Relaxed structures: Hf2MnRh

Films of Hf2MnRh with (110) faces were cut to different thicknesses. Each has the bulk's composition, and bare surfaces. The in-plane lattice was held at the bulk's, and all atoms relaxed.

Hf2MnRh (P4/mmm), relaxed in PBEsol (our DFT code):
{"group": "P4/mmm", "cell": {"a": 3.164, "c": 6.353}, "sites": [["Hf", "2g", 0, 0, 0.2378], ["Mn", "1c", 0.5, 0.5, 0], ["Rh", "1d", 0.5, 0.5, 0.5]]}

The (110) surface of Hf2MnRh (P4/mmm), 4.5 Å film, spin-polarized, relaxed in PBEsol (our DFT code):
8
Lattice="6.3535 0 0 0 4.4743 0 0 0 15.237" pbc="T T F"
Hf 1.604 2.237 6.421
Hf 4.749 2.237 6.421
Rh 3.177 0 6.679
Mn 0 0 6.88
Mn 0 2.237 8.357
Rh 3.177 2.237 8.558
Hf 1.604 0 8.816
Hf 4.749 0 8.816

The (110) surface of Hf2MnRh (P4/mmm), 4.5 Å film, spin-polarized, relaxed in r2SCAN (VASP) (doubtful):
8
Lattice="6.3854 0 0 0 4.5019 0 0 0 15.237" pbc="T T F"
Hf 1.652 2.251 6.386
Hf 4.733 2.251 6.386
Rh 3.193 0 6.674
Mn 0 0 6.808
Mn 0 2.251 8.429
Rh 3.193 2.251 8.563
Hf 1.652 0 8.851
Hf 4.733 0 8.851

The (110) surface of Hf2MnRh (P4/mmm), 6.7 Å film, spin-polarized, relaxed in PBEsol (our DFT code):
12
Lattice="6.3535 0 0 0 4.4743 0 0 0 17.4739" pbc="T T F"
Hf 1.54 2.237 6.462
Hf 4.814 2.237 6.462
Mn 0 0 6.62
Rh 3.177 0 6.628
Hf 1.549 0 8.737
Hf 4.804 0 8.737
Mn 0 2.237 8.737
Rh 3.177 2.237 8.737
Rh 3.177 0 10.846
Mn 0 0 10.854
Hf 1.54 2.237 11.012
Hf 4.814 2.237 11.012

The (110) surface of Hf2MnRh (P4/mmm), 6.7 Å film, spin-polarized, relaxed in r2SCAN (VASP) (doubtful):
12
Lattice="6.3854 0 0 0 4.5019 0 0 0 17.4739" pbc="T T F"
Hf 1.636 2.251 6.364
Hf 4.749 2.251 6.364
Mn 0 0 6.637
Rh 3.193 0 6.593
Hf 1.636 0 8.737
Hf 4.749 0 8.737
Mn 0 2.251 8.737
Rh 3.193 2.251 8.737
Mn 0 0 10.837
Rh 3.193 0 10.881
Hf 1.636 2.251 11.11
Hf 4.749 2.251 11.11

The (110) surface of Hf2MnRh (P4/mmm), 8.9 Å film, spin-polarized, relaxed in PBEsol (our DFT code):
16
Lattice="6.3535 0 0 0 4.4743 0 0 0 19.7109" pbc="T T F"
Hf 1.545 2.237 6.443
Hf 4.809 2.237 6.443
Mn 0 0 6.646
Rh 3.177 0 6.647
Hf 1.537 0 8.744
Hf 4.816 0 8.744
Mn 0 2.237 8.658
Rh 3.177 2.237 8.708
Rh 3.177 0 11.003
Hf 1.537 2.237 10.967
Hf 4.816 2.237 10.967
Mn 0 0 11.053
Mn 0 2.237 13.065
Rh 3.177 2.237 13.064
Hf 1.545 0 13.267
Hf 4.809 0 13.267

The (110) surface of Hf2MnRh (P4/mmm), 8.9 Å film, spin-polarized, relaxed in r2SCAN (VASP) (doubtful):
16
Lattice="6.3854 0 0 0 4.5019 0 0 0 19.7109" pbc="T T F"
Hf 1.596 2.251 6.406
Hf 4.789 2.251 6.406
Mn 0 0 6.478
Rh 3.193 0 6.642
Mn 0 2.251 8.625
Hf 1.549 0 8.747
Hf 4.836 0 8.747
Rh 3.193 2.251 8.694
Rh 3.193 0 11.017
Hf 1.549 2.251 10.963
Hf 4.836 2.251 10.963
Mn 0 0 11.086
Rh 3.193 2.251 13.069
Mn 0 2.251 13.233
Hf 1.596 0 13.305
Hf 4.789 0 13.305

The (110) surface of Hf2MnRh (P4/mmm), 11.2 Å film, spin-polarized, relaxed in PBEsol (our DFT code):
20
Lattice="6.3535 0 0 0 4.4743 0 0 0 21.9478" pbc="T T F"
Hf 1.545 2.237 6.444
Hf 4.809 2.237 6.444
Mn 0 0 6.613
Rh 3.177 0 6.641
Hf 1.534 0 8.739
Hf 4.82 0 8.739
Mn 0 2.237 8.676
Rh 3.177 2.237 8.718
Mn 0 0 10.974
Rh 3.177 0 10.974
Hf 1.516 2.237 10.974
Hf 4.838 2.237 10.974
Hf 1.534 0 13.209
Hf 4.82 0 13.209
Rh 3.177 2.237 13.23
Mn 0 2.237 13.272
Mn 0 0 15.335
Rh 3.177 0 15.306
Hf 1.545 2.237 15.503
Hf 4.809 2.237 15.503

The (110) surface of Hf2MnRh (P4/mmm), 11.2 Å film, spin-polarized, relaxed in r2SCAN (VASP) (doubtful):
20
Lattice="6.3854 0 0 0 4.5019 0 0 0 21.9478" pbc="T T F"
Mn 0 0 6.402
Hf 1.596 2.251 6.403
Hf 4.789 2.251 6.403
Rh 3.193 0 6.628
Mn 0 2.251 8.615
Hf 1.547 0 8.731
Hf 4.838 0 8.731
Rh 3.193 2.251 8.698
Mn 0 0 10.974
Rh 3.193 0 10.974
Hf 1.522 2.251 10.974
Hf 4.863 2.251 10.974
Hf 1.547 0 13.217
Hf 4.838 0 13.217
Rh 3.193 2.251 13.25
Mn 0 2.251 13.333
Rh 3.193 0 15.32
Mn 0 0 15.546
Hf 1.596 2.251 15.545
Hf 4.789 2.251 15.545
